Relaxed structures: Mo2Ni3Ag3

Shear strain was applied to Mo2Ni3Ag3 between [010] and [100]. The strain is the decrease of the right angle between them, in hundredths of a radian. Indices refer to the conventional cell of the ordered crystal (Pm). Only the atoms relaxed in the strained cells.

Mo2Ni3Ag3 (Pm), relaxed in PBE (CP2K):
{"group": "Pm", "cell": {"a": 4.9, "b": 4.404, "c": 5.47, "beta": 91.84}, "sites": [["Ag", "1a", 0.6534, 0, 0.7424], ["Ag", "1b", 0.327, 0.5, 0.758], ["Ag", "1b", 0.3745, 0.5, 0.26], ["Mo", "1a", 0.113, 0, 0.4611], ["Mo", "1b", 0.8638, 0.5, 0.033], ["Ni", "1a", 0.1315, 0, 0.0102], ["Ni", "1a", 0.6736, 0, 0.2403], ["Ni", "1b", 0.8631, 0.5, 0.495]]}

Mo2Ni3Ag3 (Pm), +1.5% shear strain between [010] and [100], relaxed in PBEsol (VASP):
8
Lattice="0.0358 4.7692 -0.0002 4.3548 0.0327 0 -0.0009 -0.1153 -5.3656" pbc="T T T"
Ag 2.197 1.505 -4.049
Ag 4.375 3.067 -4.004
Ni 2.215 4.062 -2.664
Mo 0.014 0.518 -2.502
Ag 2.188 1.749 -1.378
Ni 4.367 3.203 -1.312
Mo 2.202 4.118 -0.148
Ni 4.358 0.672 -0.041

Mo2Ni3Ag3 (Pm), +1.5% shear strain between [010] and [100], relaxed in PBE (CP2K):
8
Lattice="0.0362 4.9011 0.0256 4.4039 0.0336 0.0002 -0.0009 -0.1476 -5.4681" pbc="T T T"
Ag 2.221 1.508 -4.136
Ag 4.424 3.127 -4.044
Ni 2.238 4.174 -2.684
Mo 0.013 0.486 -2.518
Ag 2.213 1.814 -1.412
Ni 4.419 3.3 -1.297
Mo 2.227 4.246 -0.158
Ni 4.407 0.677 -0.052

Mo2Ni3Ag3 (Pm), +3% shear strain between [010] and [100], relaxed in PBEsol (VASP):
8
Lattice="0.0715 4.7692 -0.0002 4.3548 0.0653 0 -0.0017 -0.1153 -5.3656" pbc="T T T"
Ag 2.216 1.522 -4.049
Ag 4.395 3.1 -4.004
Ni 2.252 4.078 -2.664
Mo 0.027 0.518 -2.502
Ag 2.198 1.765 -1.378
Ni 4.38 3.235 -1.311
Mo 2.226 4.134 -0.148
Ni 4.361 0.706 -0.042

Mo2Ni3Ag3 (Pm), +3% shear strain between [010] and [100], relaxed in PBE (CP2K):
8
Lattice="0.0723 4.9011 0.0256 4.4039 0.0671 0.0004 -0.0018 -0.1476 -5.4681" pbc="T T T"
Ag 2.242 1.525 -4.135
Ag 4.445 3.16 -4.044
Ni 2.275 4.19 -2.684
Mo 0.027 0.486 -2.518
Ag 2.222 1.83 -1.412
Ni 4.429 3.333 -1.297
Mo 2.252 4.262 -0.158
Ni 4.411 0.711 -0.052

Mo2Ni3Ag3 (Pm), +4.5% shear strain between [010] and [100], relaxed in PBEsol (VASP):
8
Lattice="0.1073 4.7692 -0.0002 4.3548 0.098 0 -0.0026 -0.1153 -5.3656" pbc="T T T"
Ag 2.235 1.538 -4.049
Ag 4.415 3.132 -4.004
Ni 2.288 4.094 -2.665
Mo 0.041 0.518 -2.501
Ag 2.208 1.782 -1.378
Ni 4.393 3.267 -1.31
Mo 2.251 4.15 -0.148
Ni 4.364 0.74 -0.043

Mo2Ni3Ag3 (Pm), +4.5% shear strain between [010] and [100], relaxed in PBE (CP2K):
8
Lattice="0.1085 4.9011 0.0256 4.4039 0.1007 0.0005 -0.0026 -0.1476 -5.4681" pbc="T T T"
Ag 2.262 1.542 -4.135
Ag 4.466 3.194 -4.044
Ni 2.314 4.207 -2.685
Mo 0.04 0.486 -2.517
Ag 2.232 1.847 -1.412
Ni 4.439 3.365 -1.296
Mo 2.278 4.279 -0.158
Ni 4.414 0.746 -0.053
